Relaxed structures: Ti2Co

Films of Ti2Co with (100) faces were cut to different thicknesses. Each has the bulk's composition, and bare surfaces. The in-plane lattice was held at the bulk's, and all atoms relaxed.

Ti2Co (I4/mcm), relaxed in r2SCAN+rVV10:
{"group": "I4/mcm", "cell": {"a": 5.826, "c": 5.16}, "sites": [["Co", "4a", 0, 0, 0.25], ["Ti", "8h", 0.1743, 0.3257, 0.5]]}

The (100) surface of Ti2Co (I4/mcm), 5.8 Å film, relaxed in r2SCAN:
12
Lattice="5.8401 0 0 0 5.1772 0 0 0 17.9071" pbc="T T F"
Ti 4.661 0 6.708
Ti 1.179 2.589 6.708
Co 2.92 1.294 7.494
Co 2.92 3.883 7.494
Ti 0.935 0 8.464
Ti 4.906 2.589 8.464
Ti 3.855 0 9.443
Ti 1.985 2.589 9.443
Co 0 1.294 10.413
Co 0 3.883 10.413
Ti 1.741 0 11.199
Ti 4.099 2.589 11.199

The (100) surface of Ti2Co (I4/mcm), 5.8 Å film, relaxed in PBEsol:
12
Lattice="5.8073 0 0 0 5.1047 0 0 0 17.9071" pbc="T T F"
Ti 4.677 0 6.738
Ti 1.13 2.552 6.738
Co 2.904 1.276 7.475
Co 2.904 3.828 7.475
Ti 0.927 0 8.477
Ti 4.881 2.552 8.477
Ti 3.83 0 9.43
Ti 1.977 2.552 9.43
Co 0 1.276 10.432
Co 0 3.828 10.432
Ti 1.773 0 11.169
Ti 4.034 2.552 11.169

The (100) surface of Ti2Co (I4/mcm), 5.8 Å film, relaxed in r2SCAN+rVV10:
12
Lattice="5.8258 0 0 0 5.1602 0 0 0 17.9071" pbc="T T F"
Ti 4.655 0 6.704
Ti 1.17 2.58 6.704
Co 2.913 1.29 7.491
Co 2.913 3.87 7.491
Ti 0.931 0 8.464
Ti 4.895 2.58 8.464
Ti 3.844 0 9.443
Ti 1.982 2.58 9.443
Co 0 1.29 10.416
Co 0 3.87 10.416
Ti 1.742 0 11.203
Ti 4.083 2.58 11.203

The (100) surface of Ti2Co (I4/mcm), 8.7 Å film, relaxed in r2SCAN:
18
Lattice="5.8401 0 0 0 5.1772 0 0 0 20.8106" pbc="T T F"
Ti 4.394 0 6.626
Ti 1.446 2.589 6.626
Co 2.92 1.294 7.81
Co 2.92 3.883 7.81
Ti 0.823 0 8.201
Ti 5.017 2.589 8.201
Ti 4.091 0 9.471
Ti 1.749 2.589 9.471
Co 0 1.294 10.405
Co 0 3.883 10.405
Ti 1.749 0 11.339
Ti 4.091 2.589 11.339
Ti 5.017 0 12.61
Ti 0.823 2.589 12.61
Co 2.92 1.294 13.001
Co 2.92 3.883 13.001
Ti 1.446 0 14.184
Ti 4.394 2.589 14.184

The (100) surface of Ti2Co (I4/mcm), 8.7 Å film, relaxed in PBEsol:
18
Lattice="5.8073 0 0 0 5.1047 0 0 0 20.8106" pbc="T T F"
Ti 4.481 0 6.633
Ti 1.326 2.552 6.633
Co 2.904 1.276 7.702
Co 2.904 3.828 7.702
Ti 0.835 0 8.278
Ti 4.972 2.552 8.278
Ti 4.006 0 9.439
Ti 1.801 2.552 9.439
Co 0 1.276 10.405
Co 0 3.828 10.405
Ti 1.801 0 11.372
Ti 4.006 2.552 11.372
Ti 4.972 0 12.532
Ti 0.835 2.552 12.532
Co 2.904 1.276 13.108
Co 2.904 3.828 13.108
Ti 1.326 0 14.177
Ti 4.481 2.552 14.177

The (100) surface of Ti2Co (I4/mcm), 8.7 Å film, relaxed in r2SCAN+rVV10:
18
Lattice="5.8258 0 0 0 5.1602 0 0 0 20.8106" pbc="T T F"
Ti 4.39 0 6.625
Ti 1.436 2.58 6.625
Co 2.913 1.29 7.807
Co 2.913 3.87 7.807
Ti 0.821 0 8.209
Ti 5.005 2.58 8.209
Ti 4.073 0 9.474
Ti 1.753 2.58 9.474
Co 0 1.29 10.405
Co 0 3.87 10.405
Ti 1.753 0 11.337
Ti 4.073 2.58 11.337
Ti 5.005 0 12.602
Ti 0.821 2.58 12.602
Co 2.913 1.29 13.004
Co 2.913 3.87 13.004
Ti 1.436 0 14.185
Ti 4.39 2.58 14.185

The (100) surface of Ti2Co (I4/mcm), 11.6 Å film, relaxed in r2SCAN:
24
Lattice="5.8401 0 0 0 5.1772 0 0 0 23.714" pbc="T T F"
Ti 4.614 0 6.633
Ti 1.226 2.589 6.633
Co 2.92 1.294 7.584
Co 2.92 3.883 7.584
Ti 0.887 0 8.354
Ti 4.953 2.589 8.354
Ti 3.975 0 9.356
Ti 1.865 2.589 9.356
Co 0 1.294 10.47
Co 0 3.883 10.47
Ti 1.869 0 11.389
Ti 3.971 2.589 11.389
Ti 4.789 0 12.325
Ti 1.051 2.589 12.325
Co 2.92 1.294 13.244
Co 2.92 3.883 13.244
Ti 1.055 0 14.358
Ti 4.785 2.589 14.358
Ti 3.807 0 15.36
Ti 2.033 2.589 15.36
Co 0 1.294 16.131
Co 0 3.883 16.131
Ti 1.694 0 17.081
Ti 4.146 2.589 17.081

The (100) surface of Ti2Co (I4/mcm), 11.6 Å film, relaxed in PBEsol:
24
Lattice="5.8073 0 0 0 5.1047 0 0 0 23.714" pbc="T T F"
Ti 4.626 0 6.669
Ti 1.181 2.552 6.669
Co 2.904 1.276 7.553
Co 2.904 3.828 7.553
Ti 0.892 0 8.391
Ti 4.916 2.552 8.391
Ti 3.929 0 9.374
Ti 1.878 2.552 9.374
Co 0 1.276 10.471
Co 0 3.828 10.471
Ti 1.887 0 11.368
Ti 3.92 2.552 11.368
Ti 4.791 0 12.346
Ti 1.016 2.552 12.346
Co 2.904 1.276 13.243
Co 2.904 3.828 13.243
Ti 1.025 0 14.34
Ti 4.782 2.552 14.34
Ti 3.795 0 15.323
Ti 2.012 2.552 15.323
Co 0 1.276 16.161
Co 0 3.828 16.161
Ti 1.722 0 17.045
Ti 4.085 2.552 17.045

The (100) surface of Ti2Co (I4/mcm), 11.6 Å film, relaxed in r2SCAN+rVV10:
24
Lattice="5.8258 0 0 0 5.1602 0 0 0 23.714" pbc="T T F"
Ti 4.603 0 6.635
Ti 1.222 2.58 6.635
Co 2.913 1.29 7.587
Co 2.913 3.87 7.587
Ti 0.886 0 8.362
Ti 4.939 2.58 8.362
Ti 3.962 0 9.365
Ti 1.864 2.58 9.365
Co 0 1.29 10.469
Co 0 3.87 10.469
Ti 1.87 0 11.387
Ti 3.956 2.58 11.387
Ti 4.783 0 12.327
Ti 1.043 2.58 12.327
Co 2.913 1.29 13.245
Co 2.913 3.87 13.245
Ti 1.049 0 14.349
Ti 4.777 2.58 14.349
Ti 3.799 0 15.352
Ti 2.027 2.58 15.352
Co 0 1.29 16.127
Co 0 3.87 16.127
Ti 1.69 0 17.079
Ti 4.135 2.58 17.079
